Relaxed structures: Pt5NiGeSi2

In Pt5NiGeSi2, every Ge atom was replaced by Pd or Sn. Each began in the structure of Pt5NiGeSi2, and the atoms and the lattice relaxed within its symmetry.

Pt5NiGeSi2 (I-4m2), relaxed in PBEsol (Quantum ESPRESSO):
{"group": "I-4m2", "cell": {"a": 3.891, "c": 18.059}, "sites": [["Ge", "2b", 0, 0, 0.5], ["Ni", "2d", 0, 0.5, 0.75], ["Pt", "2c", 0, 0.5, 0.25], ["Pt", "4f", 0, 0.5, 0.0897], ["Pt", "4f", 0, 0.5, 0.5926], ["Si", "4e", 0, 0, 0.1723]]}

Pt5NiGeSi2 (I-4m2), relaxed in BEEF-vdW (VASP):
{"group": "I-4m2", "cell": {"a": 3.957, "c": 18.378}, "sites": [["Ge", "2b", 0, 0, 0.5], ["Ni", "2d", 0, 0.5, 0.75], ["Pt", "2c", 0, 0.5, 0.25], ["Pt", "4f", 0, 0.5, 0.09], ["Pt", "4f", 0, 0.5, 0.5938], ["Si", "4e", 0, 0, 0.1724]]}

Pt5NiPdSi2 (I-4m2), relaxed in PBEsol (Quantum ESPRESSO):
{"group": "I-4m2", "cell": {"a": 3.868, "c": 18.709}, "sites": [["Ni", "2d", 0, 0.5, 0.75], ["Pd", "2b", 0, 0, 0.5], ["Pt", "2c", 0, 0.5, 0.25], ["Pt", "4f", 0, 0.5, 0.0984], ["Pt", "4f", 0, 0.5, 0.6006], ["Si", "4e", 0, 0, 0.1746]]}

Pt5NiPdSi2 (I-4m2), relaxed in BEEF-vdW (VASP):
{"group": "I-4m2", "cell": {"a": 3.93, "c": 19.242}, "sites": [["Ni", "2d", 0, 0.5, 0.75], ["Pd", "2b", 0, 0, 0.5], ["Pt", "2c", 0, 0.5, 0.25], ["Pt", "4f", 0, 0.5, 0.1], ["Pt", "4f", 0, 0.5, 0.6028], ["Si", "4e", 0, 0, 0.1751]]}

Pt5NiSnSi2 (I-4m2), relaxed in PBEsol (Quantum ESPRESSO):
{"group": "I-4m2", "cell": {"a": 3.888, "c": 19.107}, "sites": [["Ni", "2d", 0, 0.5, 0.75], ["Pt", "2c", 0, 0.5, 0.25], ["Pt", "4f", 0, 0.5, 0.0997], ["Pt", "4f", 0, 0.5, 0.6028], ["Si", "4e", 0, 0, 0.1762], ["Sn", "2b", 0, 0, 0.5]]}

Pt5NiSnSi2 (I-4m2), relaxed in BEEF-vdW (VASP):
{"group": "I-4m2", "cell": {"a": 3.958, "c": 19.453}, "sites": [["Ni", "2d", 0, 0.5, 0.75], ["Pt", "2c", 0, 0.5, 0.25], ["Pt", "4f", 0, 0.5, 0.1001], ["Pt", "4f", 0, 0.5, 0.6039], ["Si", "4e", 0, 0, 0.1763], ["Sn", "2b", 0, 0, 0.5]]}

Pt5NiSnSi2 (I-4m2), held on the lattice of Pt5NiGeSi2, relaxed in r2SCAN (VASP):
{"group": "I-4m2", "cell": {"a": 3.913, "c": 18.118}, "sites": [["Ni", "2d", 0, 0.5, 0.75], ["Pt", "2c", 0, 0.5, 0.25], ["Pt", "4f", 0, 0.5, 0.0979], ["Pt", "4f", 0, 0.5, 0.6014], ["Si", "4e", 0, 0, 0.176], ["Sn", "2b", 0, 0, 0.5]]}

Pt5NiSnSi2 (I-4m2), held on the lattice of Pt5NiGeSi2, relaxed in PBEsol (Quantum ESPRESSO):
{"group": "I-4m2", "cell": {"a": 3.891, "c": 18.058}, "sites": [["Ni", "2d", 0, 0.5, 0.75], ["Pt", "2c", 0, 0.5, 0.25], ["Pt", "4f", 0, 0.5, 0.098], ["Pt", "4f", 0, 0.5, 0.6012], ["Si", "4e", 0, 0, 0.1761], ["Sn", "2b", 0, 0, 0.5]]}

Pt5NiSnSi2 (I-4m2), held on the lattice of Pt5NiGeSi2, relaxed in BEEF-vdW (VASP):
{"group": "I-4m2", "cell": {"a": 3.957, "c": 18.378}, "sites": [["Ni", "2d", 0, 0.5, 0.75], ["Pt", "2c", 0, 0.5, 0.25], ["Pt", "4f", 0, 0.5, 0.0981], ["Pt", "4f", 0, 0.5, 0.6018], ["Si", "4e", 0, 0, 0.176], ["Sn", "2b", 0, 0, 0.5]]}
